Relaxed structures: WSiC2

One point defect at a time was put into WSiC2: C vacancy (3-fold site); Si-on-C antisite (3-fold site); Si vacancy. The perfect cell has 32 atoms. Its lattice was held, and the atoms relaxed.

A neutral C vacancy (3-fold site) in WSiC2 (P63mc), 32-atom cell, relaxed in PBE (VASP):
{"group": "P3m1", "cell": {"a": 6.218, "c": 11.269}, "sites": [["C", "1a", 0, 0, 0.0125], ["C", "1a", 0, 0, 0.5087], ["C", "1c", "2/3", "1/3", 0.2406], ["C", "3d", 0.0023, 0.5012, 0.0124], ["C", "3d", 0.1672, 0.3345, 0.241], ["C", "3d", 0.3283, 0.1642, 0.7367], ["C", "3d", 0.501, 0.0019, 0.5228], ["Si", "1a", 0, 0, 0.1906], ["Si", "1a", 0, 0, 0.6833], ["Si", "3d", 0.0088, 0.5044, 0.7081], ["Si", "3d", 0.5005, 0.0011, 0.1856], ["W", "1b", "1/3", "2/3", 0.8983], ["W", "1c", "2/3", "1/3", 0.435], ["W", "3d", 0.1726, 0.3451, 0.4325], ["W", "3d", 0.3333, 0.1666, 0.9271]]}

A neutral Si-on-C antisite (3-fold site) in WSiC2 (P63mc), 32-atom cell, relaxed in PBE (VASP):
{"group": "P3m1", "cell": {"a": 6.218, "c": 11.269}, "sites": [["C", "1b", "1/3", "2/3", 0.2436], ["C", "1c", "2/3", "1/3", 0.0164], ["C", "1c", "2/3", "1/3", 0.5209], ["C", "3d", 0.1632, 0.3263, 0.5091], ["C", "3d", 0.1804, 0.3608, 0.0213], ["C", "3d", 0.3343, 0.1672, 0.2385], ["C", "3d", 0.5001, 0.0003, 0.7385], ["Si", "1a", 0, 0, 0.7647], ["Si", "1c", "2/3", "1/3", 0.1871], ["Si", "1c", "2/3", "1/3", 0.6891], ["Si", "3d", 0.1675, 0.3349, 0.1921], ["Si", "3d", 0.1832, 0.3664, 0.6749], ["W", "1a", 0, 0, 0.9699], ["W", "1b", "1/3", "2/3", 0.4289], ["W", "3d", 0.3439, 0.1719, 0.4268], ["W", "3d", 0.5014, 0.0028, 0.9279]]}

A neutral Si vacancy in WSiC2 (P63mc), 32-atom cell, relaxed in PBE (VASP):
{"group": "P3m1", "cell": {"a": 6.218, "c": 11.269}, "sites": [["C", "1a", 0, 0, 0.238], ["C", "1b", "1/3", "2/3", 0.0137], ["C", "1b", "1/3", "2/3", 0.4832], ["C", "1c", "2/3", "1/3", 0.7426], ["C", "3d", 0.0008, 0.5004, 0.238], ["C", "3d", 0.1546, 0.3091, 0.7547], ["C", "3d", 0.3278, 0.1639, 0.5213], ["C", "3d", 0.3401, 0.1701, 0.0135], ["Si", "1b", "1/3", "2/3", 0.1845], ["Si", "3d", 0.3324, 0.1662, 0.1888], ["Si", "3d", 0.3343, 0.1671, 0.692], ["W", "1a", 0, 0, 0.432], ["W", "1c", "2/3", "1/3", 0.9303], ["W", "3d", 0.1654, 0.3308, 0.9275], ["W", "3d", 0.5071, 0.0142, 0.4288]]}
